Relaxed structures: Fe2GaN

Films of Fe2GaN with (100) faces were cut to different thicknesses. Each has the bulk's composition, and bare surfaces. Indices refer to the conventional cell of the ordered crystal (P21). The in-plane lattice was held at the bulk's, and all atoms relaxed.

The (100) surface of Fe2GaN (P21), 4.1 Å film, spin-polarized, relaxed in PBEsol (VASP):
8
Lattice="4.3881 0 0 0 4.6532 0 0 0 16.2642" pbc="T T F"
Ga 0.952 0.43 6.792
N 3.857 3.696 6.84
Fe 2.292 2.728 6.985
Fe 0.073 2.452 8.083
Fe 3.089 0.125 8.181
Fe 0.87 0.402 9.279
N 3.694 1.37 9.424
Ga 2.21 2.757 9.472

The (100) surface of Fe2GaN (P21), 8.1 Å film, spin-polarized, relaxed in PBEsol (VASP):
16
Lattice="4.3881 0 0 0 4.6532 0 0 0 20.3291" pbc="T T F"
N 4.132 3.668 6.514
Ga 1.274 0.428 6.704
Fe 2.651 2.627 6.872
Fe 3.424 0.283 7.592
Fe 0.479 2.655 7.87
N 4.326 1.205 8.839
Ga 2.386 3.314 9.265
Fe 0.047 4.432 9.941
Fe 0.308 2.106 10.388
Ga 2.358 0.987 11.064
N 0.417 3.532 11.49
Fe 4.264 0.329 12.459
Fe 1.319 2.609 12.737
Fe 2.092 0.301 13.457
Ga 3.469 2.754 13.625
N 0.611 1.342 13.815

The (100) surface of Fe2GaN (P21), 12.2 Å film, spin-polarized, relaxed in PBEsol (VASP):
24
Lattice="4.3881 0 0 0 4.6532 0 0 0 24.3939" pbc="T T F"
N 0.356 3.63 6.069
Ga 1.916 0.412 6.277
Fe 3.272 2.599 6.436
Fe 4.071 0.264 7.14
Fe 1.106 2.665 7.449
N 0.622 1.18 8.381
Ga 3.045 3.271 8.831
Fe 0.747 4.371 9.407
Fe 0.882 2.046 9.982
Ga 3.091 1.184 10.884
N 0.947 3.537 10.98
Fe 0.907 0.434 11.827
Fe 1.029 2.76 12.566
N 0.989 1.21 13.414
Ga 3.234 3.51 13.51
Fe 1.054 4.373 14.412
Fe 1.189 2.044 14.987
Ga 3.28 0.945 15.563
N 1.314 3.506 16.013
Fe 0.831 0.338 16.944
Fe 2.253 2.591 17.254
Fe 3.052 0.272 17.958
Ga 0.02 2.739 18.117
N 1.58 1.304 18.325
